Relaxed structures: Fe3Pt

The amount of Zn in Fe3Pt was varied, by putting it in place of one Pt atom in cells of 36 and 16 atoms. In each cell the atoms and the lattice relaxed.

Zn substituting for Pt in Fe3Pt (Pm-3m), 11.1% Zn, spin-polarized, relaxed in PBEsol:
{"group": "R-3", "cell": {"a": 8.972, "c": 19.031}, "sites": [["Fe", "9e", 0, 0.5, 0], ["Fe", "18f", 0.0001, 0.1667, 0.7782], ["Fe", "18f", 0.0004, 0.1646, 0.1096], ["Fe", "18f", 0.0004, 0.8329, 0.5558], ["Fe", "18f", 0.0043, 0.504, 0.6665], ["Pt", "6c", 0, 0, 0.333], ["Pt", "18f", 0.0003, 0.6676, 0.7779], ["Zn", "3a", 0, 0, 0]]}

Zn substituting for Pt in Fe3Pt (Pm-3m), 11.1% Zn, spin-polarized, relaxed in HISS (doubtful: the cells may be in different spin or electronic states, so their differences needn't come from the stated change):
{"group": "R-3", "cell": {"a": 9.376, "c": 19.773}, "sites": [["Fe", "9e", 0, 0.5, 0], ["Fe", "18f", 0.001, 0.4994, 0.6666], ["Fe", "18f", 0.0011, 0.1673, 0.1118], ["Fe", "18f", 0.0016, 0.169, 0.4456], ["Fe", "18f", 0.0021, 0.8345, 0.2228], ["Pt", "6c", 0, 0, 0.3351], ["Pt", "18f", 0.0002, 0.3283, 0.8907], ["Zn", "3a", 0, 0, 0]]}

Zn substituting for Pt in Fe3Pt (Pm-3m), 25% Zn, spin-polarized, relaxed in PBEsol:
{"group": "Im-3m", "cell": {"a": 7.305}, "sites": [["Fe", "24h", 0, 0.248, 0.248], ["Pt", "6b", 0, 0, 0.5], ["Zn", "2a", 0, 0, 0]]}

Zn substituting for Pt in Fe3Pt (Pm-3m), 25% Zn, spin-polarized, relaxed in HISS (doubtful: the cells may be in different spin or electronic states, so their differences needn't come from the stated change):
{"group": "Im-3m", "cell": {"a": 7.645}, "sites": [["Fe", "24h", 0, 0.2509, 0.2509], ["Pt", "6b", 0, 0, 0.5], ["Zn", "2a", 0, 0, 0]]}

Zn substituting for Pt in Fe3Pt (Pm-3m), 25% Zn, spin-polarized, relaxed in HSE06 (doubtful: the cells may be in different spin or electronic states, so their differences needn't come from the stated change):
{"group": "Im-3m", "cell": {"a": 7.593}, "sites": [["Fe", "24h", 0, 0.2496, 0.2496], ["Pt", "6b", 0, 0, 0.5], ["Zn", "2a", 0, 0, 0]]}
